Trigonal IrAu3C6N6 from first principles

This crystal was built from CoAg3C6N6 (P-31m) by replacing Ag by Au, then replacing Co by Ir. The last PBEsol run on this cell left a force of 0.11 eV/Å, so it isn't at rest in the electronic state that this run found. Relaxed with PBEsol (VASP) in place of PBEsol (Quantum ESPRESSO), this cell has proportions that differ by 4%, so its geometry is uncertain.

PBEsol: plane-wave DFT (Quantum ESPRESSO), gave the structure
HSE06: hybrid DFT (VASP), at the PBEsol geometry
SevenNet-l3i5: machine-learned potential, relaxed for itself

Computing times, on virtual CPUs of a shared Intel Xeon server
Method | k-points | One run
PBEsol (Quantum ESPRESSO) | 4×4×3 | 2.5 min on 4 CPUs
DD-r2SCANH (VASP) | 2×2×2 | not given
HSE06 (VASP) | 3×3×3 | not given
SevenNet-l3i5 | n/a | under 1 s on 1 CPU
One run is the wall time to compute the 16-atom cell from scratch, at fixed geometry with those k-points, plus any analysis of its bands, orbitals and charges, which differs between methods. One run of DD-r2SCANH (VASP) leaves out the run for its permittivity. Semilocal runs correct the energies, forces and stresses of HSE06 (VASP) for a coarse k-mesh, and a single run's time leaves them out.

Spin-orbit coupling is left out of the properties listed below, though the crystal holds Ir. The formation energy's elemental references include diamond-cubic C. The HSE06 k-mesh is coarse, which can put its gap about 0.05 eV off.

The crystal is trigonal (P-31m). Its primitive cell in extended XYZ format, in Å:
16
Lattice="7.5006 0 0 -3.7503 6.4957 0 0 0 6.8449" pbc="T T T"
C 1.591 0 2.219
C 5.909 0 4.626
C -0.796 1.378 2.219
C -2.955 5.117 4.626
C 2.955 5.117 2.219
C 0.796 1.378 4.626
N 2.454 0 1.434
N 5.046 0 5.411
N -1.227 2.126 1.434
N -2.523 4.37 5.411
N 2.523 4.37 1.434
N 1.227 2.126 5.411
Ir 0 0 3.422
Au 3.75 0 0
Au -1.875 3.248 0
Au 1.875 3.248 0

Band gap (eV): PBEsol gives 3.53, HSE06 gives 4.75
Formation energy (eV/atom): PBEsol gives 0.366, SevenNet-l3i5 gives 0.260
Volume per atom (Å³): PBEsol gives 20.84, SevenNet-l3i5 gives 21.24
Bulk modulus (GPa): SevenNet-l3i5 gives 34

In PBEsol the valence edge is mainly Au d and Au s; the conduction edge is mainly Au p and C p. The hybrid DD-r2SCANH in the program VASP disagrees on the band gap, giving 5.99 eV. r2SCAN in the program VASP has no result, as it relaxes the crystal to another structure.

At 0 K, PBEsol finds almost no stiffness against one strain, though PBEsol in the program VASP finds no imaginary vibration at the zone centre. In PBEsol it is unstable against its elements.